Relaxed structures: MoPt

In MoPt, every Pt atom was replaced by Al, Ni or Pd. Each began in the structure of MoPt, and the atoms and the lattice relaxed within its symmetry.

MoPt (Pmma), relaxed in rVV10 (VASP):
{"group": "Pmma", "cell": {"a": 4.549, "b": 2.78, "c": 5.017}, "sites": [["Mo", "2e", 0.25, 0, 0.8375], ["Pt", "2f", 0.25, 0.5, 0.3355]]}

MoPt (Pmma), relaxed in vdW-DF3-opt1 (Quantum ESPRESSO):
{"group": "Pmma", "cell": {"a": 4.471, "b": 2.731, "c": 4.931}, "sites": [["Mo", "2e", 0.25, 0, 0.8366], ["Pt", "2f", 0.25, 0.5, 0.3358]]}

MoAl (Pmma), unstable to distortion according to a learned potential, relaxed in rVV10 (VASP):
{"group": "Pmma", "cell": {"a": 4.58, "b": 2.752, "c": 4.939}, "sites": [["Al", "2f", 0.25, 0.5, 0.3477], ["Mo", "2e", 0.25, 0, 0.8491]]}

MoAl (Pmma), unstable to distortion according to a learned potential, relaxed in vdW-DF3-opt1 (Quantum ESPRESSO):
{"group": "Pmma", "cell": {"a": 4.542, "b": 2.722, "c": 4.912}, "sites": [["Al", "2f", 0.25, 0.5, 0.3476], ["Mo", "2e", 0.25, 0, 0.8512]]}

MoNi (Pmma), relaxed in rVV10 (VASP):
{"group": "Pmma", "cell": {"a": 4.312, "b": 2.653, "c": 4.703}, "sites": [["Mo", "2e", 0.25, 0, 0.8256], ["Ni", "2f", 0.25, 0.5, 0.3426]]}

MoNi (Pmma), relaxed in vdW-DF3-opt1 (Quantum ESPRESSO):
{"group": "Pmma", "cell": {"a": 4.233, "b": 2.603, "c": 4.622}, "sites": [["Mo", "2e", 0.25, 0, 0.8241], ["Ni", "2f", 0.25, 0.5, 0.3425]]}

MoPd (Pmma), relaxed in rVV10 (VASP):
{"group": "Pmma", "cell": {"a": 4.525, "b": 2.763, "c": 5.009}, "sites": [["Mo", "2e", 0.25, 0, 0.8417], ["Pd", "2f", 0.25, 0.5, 0.3404]]}

MoPd (Pmma), relaxed in vdW-DF3-opt1 (Quantum ESPRESSO):
{"group": "Pmma", "cell": {"a": 4.449, "b": 2.716, "c": 4.921}, "sites": [["Mo", "2e", 0.25, 0, 0.8399], ["Pd", "2f", 0.25, 0.5, 0.3397]]}

MoAl (Pmma), held on the lattice of MoPt, relaxed in r2SCAN (our DFT code):
{"group": "Pmma", "cell": {"a": 4.475, "b": 2.73, "c": 4.952}, "sites": [["Al", "2f", 0.25, 0.5, 0.3503], ["Mo", "2e", 0.25, 0, 0.8528]]}

MoAl (Pmma), held on the lattice of MoPt, relaxed in PBEsol (our DFT code):
{"group": "Pmma", "cell": {"a": 4.454, "b": 2.719, "c": 4.913}, "sites": [["Al", "2f", 0.25, 0.5, 0.3476], ["Mo", "2e", 0.25, 0, 0.8511]]}

MoAl (Pmma), held on the lattice of MoPt, relaxed in rVV10 (VASP):
{"group": "Pmma", "cell": {"a": 4.549, "b": 2.78, "c": 5.016}, "sites": [["Al", "2f", 0.25, 0.5, 0.3482], ["Mo", "2e", 0.25, 0, 0.8506]]}

MoAl (Pmma), held on the lattice of MoPt, relaxed in vdW-DF3-opt1 (Quantum ESPRESSO):
{"group": "Pmma", "cell": {"a": 4.472, "b": 2.731, "c": 4.931}, "sites": [["Al", "2f", 0.25, 0.5, 0.3478], ["Mo", "2e", 0.25, 0, 0.8514]]}
